Relaxed structures: Cu3FeS4

In Cu3FeS4, every Cu atom was replaced by Cr, Ni or Zn. Each began in the structure of Cu3FeS4, and the atoms and the lattice relaxed within its symmetry.

Cu3FeS4 (I-42m), spin-polarized, relaxed in PBEsol (our DFT code):
{"group": "I-42m", "cell": {"a": 5.139, "c": 10.15}, "sites": [["Cu", "2a", 0, 0, 0], ["Cu", "4d", 0, 0.5, 0.25], ["Fe", "2b", 0, 0, 0.5], ["S", "8i", 0.2425, 0.2425, 0.622]]}

Ni3FeS4 (I-42m), unstable to distortion according to a learned potential, relaxed in r2SCAN (VASP):
{"group": "I-42m", "cell": {"a": 4.976, "c": 10.004}, "sites": [["Fe", "2b", 0, 0, 0.5], ["Ni", "2a", 0, 0, 0], ["Ni", "4d", 0, 0.5, 0.25], ["S", "8i", 0.244, 0.244, 0.6229]]}

Zn3FeS4 (I-42m), spin-polarized, relaxed in r2SCAN (VASP):
{"group": "I-42m", "cell": {"a": 5.391, "c": 10.769}, "sites": [["Fe", "2b", 0, 0, 0.5], ["S", "8i", 0.2491, 0.2491, 0.6245], ["Zn", "2a", 0, 0, 0], ["Zn", "4d", 0, 0.5, 0.25]]}

Cr3FeS4 (I-42m), held on the lattice of Cu3FeS4, spin-polarized, relaxed in PBEsol (our DFT code) (doubtful):
{"group": "I-42m", "cell": {"a": 5.139, "c": 10.15}, "sites": [["Cr", "2a", 0, 0, 0], ["Cr", "4d", 0, 0.5, 0.25], ["Fe", "2b", 0, 0, 0.5], ["S", "8i", 0.2411, 0.2411, 0.6204]]}

Cr3FeS4 (I-42m), held on the lattice of Cu3FeS4, spin-polarized, relaxed in r2SCAN (VASP) (doubtful):
{"group": "I-42m", "cell": {"a": 5.215, "c": 10.346}, "sites": [["Cr", "2a", 0, 0, 0], ["Cr", "4d", 0, 0.5, 0.25], ["Fe", "2b", 0, 0, 0.5], ["S", "8i", 0.2445, 0.2445, 0.6222]]}
